Ti2MgZnGa2 (P-3m1)

This crystal was derived from TiZnGa (P63/mmc) by making a 2 + 2 superlattice of Zn and Mg (0001) planes.

Our DFT code relaxed the cell in r2SCAN, with our DFT code's soft PAW datasets, plane waves to 500 eV, Gaussian smearing of 0.1 eV. A copy was also relaxed with the hybrid HSEsol (our DFT code), PBEsol (our DFT code) and the machine-learned potential PET-MAD-S 1.6.

Computing times, on virtual CPUs of a shared AMD EPYC server
Method | k-points | One run
r2SCAN (our DFT code) | 9×9×3 | 58 s on 1 CPU
r2SCAN (VASP) | 9×9×3 | not given
PBEsol (our DFT code) | 9×9×3 | 32 s on 1 CPU
r2SCAN+D3(BJ)-ATM (our DFT code) | 9×9×3 | 1.8 min on 2 CPUs
HSEsol (our DFT code) | 9×9×3 | 89 s on 8 CPUs
PET-MAD-S 1.6 | n/a | under 1 s on 1 CPU
One run is the wall time to compute the 12-atom cell from scratch, at fixed geometry with those k-points, plus any analysis of its bands, orbitals and charges, which differs between methods.

HSEsol tends to make a metal's bands too wide and its moments too large, so a GGA is often nearer to measurement. HSEsol is HSE06's screened hybrid on PBEsol in place of PBE. The density of states is a broadened average over interpolated bands, and can be 20% or more from the value at the Fermi level itself.

Property | Method and value
Formation energy (eV/atom) | r2SCAN gives −0.276, PBEsol gives −0.261, PET-MAD-S 1.6 gives −0.263
Volume per atom (Å³) | r2SCAN gives 15.99, HSEsol gives 15.59, PBEsol gives 15.73, PET-MAD-S 1.6 gives 16.09
Bulk modulus (GPa) | r2SCAN gives 105, PBEsol gives 105, PET-MAD-S 1.6 gives 93
Density of states within 0.4 eV of E_F (states/eV per atom) | r2SCAN gives 0.51, HSEsol gives 0.36, PBEsol gives 0.58
Shear modulus (GPa) | r2SCAN gives 73, PBEsol gives 73, PET-MAD-S 1.6 gives 59
Debye temperature from elasticity (K) | r2SCAN gives 472, PBEsol gives 469, PET-MAD-S 1.6 gives 423

It has no band gap in r2SCAN, and the states at the Fermi level are mainly Ti d. It has none in HSEsol either.

At 0 K, PBEsol finds no imaginary vibration at the zone centre.

Trigonal, P-3m1 (No. 164), with a = 4.333 Å, c = 11.796 Å
Ti 2c (0, 0, 0.2545), 1a (0, 0, 0), 1b (0, 0, 1/2)
Mg 2d (1/3, 2/3, 0.1225)
Zn 2d (2/3, 1/3, 0.3749)
Ga 2d (2/3, 1/3, 0.1286), 2d (1/3, 2/3, 0.3767)